Relaxed structures: VFe8

Biaxial strain was applied to VFe8 in the (001) plane. Positive strain is tensile. The atoms and the rest of the lattice relaxed, so that the only stress is the imposed one.

VFe8 (I4/mmm), spin-polarized, relaxed in PBEsol (doubtful):
{"group": "I4/mmm", "cell": {"a": 8.362, "c": 2.841}, "sites": [["Fe", "8h", 0.1669, 0.1669, 0.5], ["Fe", "8i", 0, 0.3342, 0], ["V", "2a", 0, 0, 0]]}

VFe8 (I4/mmm), -1.5% biaxial strain in the (001) plane, spin-polarized, relaxed in PBEsol (doubtful):
{"group": "I4/mmm", "cell": {"a": 8.236, "c": 2.888}, "sites": [["Fe", "8h", 0.1669, 0.1669, 0.5], ["Fe", "8i", 0, 0.3343, 0], ["V", "2a", 0, 0, 0]]}

VFe8 (I4/mmm), -0.75% biaxial strain in the (001) plane, spin-polarized, relaxed in PBEsol (doubtful):
{"group": "I4/mmm", "cell": {"a": 8.299, "c": 2.864}, "sites": [["Fe", "8h", 0.1669, 0.1669, 0.5], ["Fe", "8i", 0, 0.3343, 0], ["V", "2a", 0, 0, 0]]}

VFe8 (I4/mmm), +0.75% biaxial strain in the (001) plane, spin-polarized, relaxed in PBEsol (doubtful):
{"group": "I4/mmm", "cell": {"a": 8.424, "c": 2.82}, "sites": [["Fe", "8h", 0.1669, 0.1669, 0.5], ["Fe", "8i", 0, 0.3342, 0], ["V", "2a", 0, 0, 0]]}

VFe8 (I4/mmm), +1.5% biaxial strain in the (001) plane, spin-polarized, relaxed in PBEsol (doubtful):
{"group": "I4/mmm", "cell": {"a": 8.487, "c": 2.8}, "sites": [["Fe", "8h", 0.1669, 0.1669, 0.5], ["Fe", "8i", 0, 0.3341, 0], ["V", "2a", 0, 0, 0]]}

VFe8 (I4/mmm), +1.5% biaxial strain in the (001) plane, other dimensions held, spin-polarized, relaxed in PBEsol (doubtful):
{"group": "I4/mmm", "cell": {"a": 8.487, "c": 2.841}, "sites": [["Fe", "8h", 0.1668, 0.1668, 0.5], ["Fe", "8i", 0, 0.3342, 0], ["V", "2a", 0, 0, 0]]}
